Relaxed structures: KMgF3

In KMgF3, a fraction x of the Mg atoms was replaced by Ca. Every composition used one cell of 10 atoms with 2 of these sites, and the atoms and the lattice relaxed.

K2CaMgF6 (Fm-3m), relaxed in PBEsol (VASP):
{"group": "Fm-3m", "cell": {"a": 8.376}, "sites": [["Ca", "4a", 0, 0, 0], ["F", "24e", 0, 0, 0.2634], ["K", "8c", 0.25, 0.25, 0.25], ["Mg", "4b", 0, 0, 0.5]]}
